Crystal record: PtCo4Ni3 (Pmm2)

PtCo4Ni3 was built from RuCo4Ni3 (Pmm2; itself made from Co by substitution) by replacing Ru by Pt.

Our DFT code relaxed the cell in PBEsol, with our DFT code's soft PAW datasets, plane waves to 420 eV, Gaussian smearing of 0.1 eV. A copy was also relaxed with the hybrid HSE06 (our DFT code) and the machine-learned potential SevenNet-0.

Computing times, on virtual CPUs of a shared AMD EPYC server
Method | k-points | One run
PBEsol (our DFT code) | 16×11×4 | 3.4 min on 1 CPU
MGGAC (VASP) | 16×11×4 | not given
r2SCAN (our DFT code) | 16×11×4 | 1.8 min on 2 CPUs
HSE06 (our DFT code) | 13×9×3 | 2.2 min on 12 CPUs
SevenNet-0 | n/a | under 1 s on 1 CPU
PBEsol+DMFT (w2dynamics) | 14×10×4 | not given
One run is the wall time to compute the 8-atom cell from scratch, at fixed geometry with those k-points, plus any analysis of its bands, orbitals and charges, which differs between methods. DMFT's k-points and times are for primitive cells, which can have fewer atoms, and one run covers its bands and all the iterations of its loop.

HSE06 tends to make a metal's bands too wide and its moments too large, so a GGA is often nearer to measurement. The density of states is a broadened average over interpolated bands, and can be 20% or more from the value at the Fermi level itself. Bulk PtCo4Ni3 was computed with parallel spins. At its relaxed geometry under PBEsol, the lower of two antiparallel starts ends about 25 meV per magnetic atom higher, and no other order was tried.

Property | Method and value
Formation energy (eV/atom) | PBEsol gives 0.002, HSE06 gives −0.179, SevenNet-0 gives 0.018
Spin moment per atom (μB) | PBEsol gives 1.13, HSE06 gives 1.39
Volume per atom (Å³) | PBEsol gives 11.10, HSE06 gives 12.24, SevenNet-0 gives 11.59
Bulk modulus (GPa) | PBEsol gives 239, SevenNet-0 gives 219
Density of states at E_F (states/eV per atom) | PBEsol gives 1.12, HSE06 gives 0.34
Shear modulus (GPa) | PBEsol gives 114, SevenNet-0 gives 76

It has no band gap in PBEsol, and the states at the Fermi level are mainly Co d and Ni d. It has none in HSE06 either. Dynamical mean-field theory (PBEsol+DMFT in w2dynamics; U = 7.3 eV and J = 0.88 eV on Co d; U = 8.5 eV and J = 0.93 eV on Ni d) describes the paramagnet at 600 K. Such results depend on U and J. The paramagnet is a metal whose quasiparticles are damped, so its mass enhancement is rough. It has a mass enhancement of 2.5 and unscreened d moments of up to 1.2 μB.

At 0 K, PBEsol finds no imaginary vibration at the zone centre, though r2SCAN in our DFT code finds almost no stiffness against one strain.

The crystal is orthorhombic, Pmm2 (No. 25), with a = 2.526 Å, b = 3.507 Å, c = 10.025 Å. Its sites are Co 1a (0, 0, 0.0150), 1a (0, 0, 0.7344), 1d (1/2, 1/2, 0.6172), 1a (0, 0, 0.2535); Ni 1a (0, 0, 0.4962), 1d (1/2, 1/2, 0.3740), 1d (1/2, 1/2, 0.1337); Pt 1d (1/2, 1/2, 0.8760).